Crystal record: In6Te4Se3S (P1)

This crystal was derived from Sc3Te2S2 (C2/m) by replacing Sc by In, then replacing 75% of the S by Se in an ordered pattern.

Method
Structure relaxed by r2SCAN in the program VASP. Relaxed separately: PBEsol (VASP) and the machine-learned potential PET-OMat-S.

Computing times, on virtual CPUs of a shared Intel Xeon server
Method | k-points | One run
r2SCAN (VASP) | 5×5×4 | 3.9 min on 12 CPUs
PBEsol (VASP) | 5×5×4 | 3.1 min on 6 CPUs
PET-OMat-S | n/a | under 1 s on 1 CPU
One run is the wall time to compute the 14-atom cell from scratch, at fixed geometry with those k-points, plus any analysis of its bands, orbitals and charges, which differs between methods.

The density of states is a broadened average over interpolated bands, and can be 20% or more from the value at the Fermi level itself.

Structure
The crystal is triclinic (P1). Its primitive cell in extended XYZ format, in Å:
14
Lattice="-6.7505 2.046 -0.0556 0.0073 8.2079 -0.0022 1.0266 -4.1013 -7.0869" pbc="T T T"
Se -0.843 -2.047 -6.302
Se -4.849 8.206 -0.84
Se -4.841 4.121 -0.826
S -0.874 2.064 -6.394
In 0.978 4.037 -7.047
In 0.991 0.058 -7.063
In -2.989 6.142 -1.712
In -2.999 2.084 -1.732
In -2.724 -0.009 -5.404
In -2.682 4.07 -5.414
Te -4.497 6.124 -4.423
Te -4.495 2.046 -4.41
Te -1.222 0.014 -2.732
Te -1.189 4.116 -2.747

Stability
At 0 K, PET-OMat-S finds no imaginary vibration at the zone centre.

Properties
Volume per atom (Å³): r2SCAN gives 28.09, PBEsol gives 27.07, PET-OMat-S gives 28.91
Bulk modulus (GPa): PET-OMat-S gives 31
Density of states within 0.4 eV of E_F (states/eV per atom): r2SCAN gives 0.22, PBEsol gives 0.24

It has no band gap in r2SCAN, and the states at the Fermi level are mainly In s and Te p.